Relaxed structures: Ti2In2N

In Ti2In2N, a fraction x of the N atoms was replaced by P. Every composition used one cell of 15 atoms with 3 of these sites, and the atoms and the lattice relaxed.

Ti2In2N (C2/m), relaxed in r2SCAN (VASP):
{"group": "C2/m", "cell": {"a": 5.423, "b": 3.131, "c": 9.873, "beta": 100.54}, "sites": [["In", "4i", 0.0487, 0.5, 0.6457], ["N", "2a", 0, 0, 0], ["Ti", "4i", 0.2041, 0.5, 0.1125]]}

Ti2In2N (C2/m), relaxed in PBEsol (VASP):
{"group": "C2/m", "cell": {"a": 5.408, "b": 3.123, "c": 9.728, "beta": 100.69}, "sites": [["In", "4i", 0.0487, 0.5, 0.6463], ["N", "2a", 0, 0, 0], ["Ti", "4i", 0.2033, 0.5, 0.1099]]}

Ti6In6PN2 (C2/m), relaxed in PBEsol (VASP):
{"group": "C2/m", "cell": {"a": 5.544, "b": 9.6, "c": 9.907, "beta": 100.68}, "sites": [["In", "4i", 0.0576, 0.5, 0.6446], ["In", "8j", 0.0444, 0.1633, 0.6447], ["N", "4g", 0, 0.3335, 0], ["P", "2a", 0, 0, 0], ["Ti", "4i", 0.1736, 0.5, 0.1176], ["Ti", "8j", 0.2215, 0.1827, 0.1169]]}

Ti6In6P2N (C2/m), relaxed in PBEsol (VASP):
{"group": "C2/m", "cell": {"a": 5.697, "b": 9.872, "c": 10.043, "beta": 100.87}, "sites": [["In", "4i", 0.0381, 0, 0.6433], ["In", "8j", 0.0533, 0.3289, 0.6433], ["N", "2b", 0, 0.5, 0], ["P", "4g", 0, 0.1668, 0], ["Ti", "4i", 0.2458, 0, 0.1242], ["Ti", "8j", 0.1892, 0.3522, 0.1246]]}

Ti2In2P (R-3m), relaxed in r2SCAN (VASP):
{"group": "R-3m", "cell": {"a": 3.384, "c": 30.37}, "sites": [["In", "6c", 0, 0, 0.4531], ["P", "3a", 0, 0, 0], ["Ti", "6c", 0, 0, 0.2881]]}

Ti2In2P (started in R-3m), relaxed in PBEsol (VASP):
{"group": "C2/m", "cell": {"a": 5.792, "b": 3.343, "c": 10.246, "beta": 100.83}, "sites": [["In", "4i", 0.0472, 0.5, 0.6409], ["P", "2a", 0, 0, 0], ["Ti", "4i", 0.2119, 0.5, 0.1358]]}
